Computed properties of Cs4F3Br (Pmmm)

This crystal was derived from Cs4H3Br (Pmmm) by replacing H by F.

Method
The geometry is from HSE06 (VASP, 520 eV cutoff) under symmetry constraints. Values from r2SCAN (VASP), the machine-learned potential PET-MAD-S 1.6 and PBEsol (GPAW) follow a separate relaxation.

Computing times, on virtual CPUs of a shared Intel Xeon server
Method | k-points | One run
HSE06 (VASP) | 4×3×2 | not given
PBEsol (GPAW) | 6×4×3 | 2.7 min on 2 CPUs
r2SCAN (VASP) | 6×4×3 | not given
rMS-RPBEl (VASP) | 6×4×3 | not given
HSEsol (VASP) | 4×3×2 | not given
PET-MAD-S 1.6 | n/a | under 1 s on 1 CPU
One run is the wall time to compute the 8-atom cell from scratch, at fixed geometry with those k-points, plus any analysis of its bands, orbitals and charges, which differs between methods. Semilocal runs correct the energies, forces and stresses of HSE06 (VASP) and HSEsol (VASP) for a coarse k-mesh, and a single run's time leaves them out.

A machine-learned potential finds that this structure, once disturbed, distorts and gains at least 46 meV per atom. The formation energy's elemental references include the Br2 molecule. The HSE06 k-mesh is coarse, which can put its gap about 0.05 eV off.

Structure
The crystal is orthorhombic (Pmmm). Its primitive cell in fractional coordinates:
a, b, c = 4.425, 6.686, 9.202 Å; α, β, γ = 90°, 90°, 90°
F 0 0.5 0
F 0.5 0 0.2307
F 0.5 0 0.7693
Br 0 0.5 0.5
Cs 0 0 0
Cs 0 0 0.5
Cs 0.5 0.5 0.2088
Cs 0.5 0.5 0.7912

Properties
Property | HSE06 | r2SCAN | PET-MAD-S 1.6 | PBEsol
Band gap (eV) | 5.73 | 5.05 | n/a | 4.45
Formation energy (eV/atom) | −2.457 | −2.600 | −2.611 | −2.394
Volume per atom (Å³) | 34.03 | 33.29 | 33.28 | 32.23
Harmonic-mean electron mass (m_e) | 0.428 | 0.431 | n/a | 0.411

In HSE06 the gap is indirect; the valence edge is mainly Br p; the conduction edge is mainly Cs s. Local-orbital LDA in the program SIESTA disagrees on the volume per atom, giving 29.40 Å³.

Stability
At 0 K, PBEsol finds it unstable, with imaginary vibration at the zone centre (down to 58i cm⁻¹).